Computed properties of ZnPb4S2Se3 (I-4m2)

ZnPb4S2Se3 was modelled from CdHg4S2Se3 (I-4m2; itself made from CdHg4Se5 by substitution) by replacing Cd by Zn, then replacing Hg by Pb.

The geometry is from r2SCAN (VASP, 450 eV cutoff) under symmetry constraints. Single-point runs followed with the hybrid HSE06 (VASP). Values from PBEsol (VASP) follow a separate relaxation.

Computing times, on virtual CPUs of a shared Intel Xeon server
Method | k-points | One run
r2SCAN (VASP) | 8×8×8 | 4.4 min on 16 CPUs
PBEsol (VASP) | 8×8×8 | 6.3 min on 2 CPUs
MVS (VASP) | 8×8×8 | 5.6 min on 8 CPUs
HSE06 (VASP) | 4×4×4 | 33 min on 16 CPUs
One run is the wall time to compute the 10-atom cell from scratch, at fixed geometry with those k-points, plus any analysis of its bands, orbitals and charges, which differs between methods.

A machine-learned potential finds that this structure, once disturbed, distorts and gains at least 85 meV per atom. Spin-orbit coupling is left out of the properties listed below, though the crystal holds Pb. The formation energy's elemental references include the S8 molecule.

The crystal is tetragonal (I-4m2). Its primitive cell in extended XYZ format, in Å:
10
Lattice="0 -4.3935 0 4.3935 0 0 2.1967 -2.1967 17.4318" pbc="T T T"
S 2.197 -4.393 1.049
S 2.197 -4.393 16.383
Se 2.197 -4.393 8.716
Se 4.393 -2.197 4.811
Se 4.393 -2.197 12.621
Zn 2.197 -2.197 0
Pb 2.197 -2.197 14.58
Pb 4.393 -4.393 10.671
Pb 2.197 -2.197 6.761
Pb 4.393 -4.393 2.852

Property | Method and value
Band gap (eV) | r2SCAN gives 0.44, HSE06 gives 0.72, PBEsol gives 0.10
Formation energy (eV/atom) | r2SCAN gives −0.475, PBEsol gives −0.323
Volume per atom (Å³) | r2SCAN gives 33.65, PBEsol gives 32.70
Harmonic-mean electron mass (m_e) | r2SCAN gives 0.633
Harmonic-mean hole mass (m_e) | r2SCAN gives 0.58

In r2SCAN the gap is indirect; the valence edge is mainly Se p and Pb s; the conduction edge is mainly Pb p.

At 0 K, the machine-learned potential SevenNet-l3i5 finds it unstable, with imaginary vibration at the zone centre (down to 31i cm⁻¹).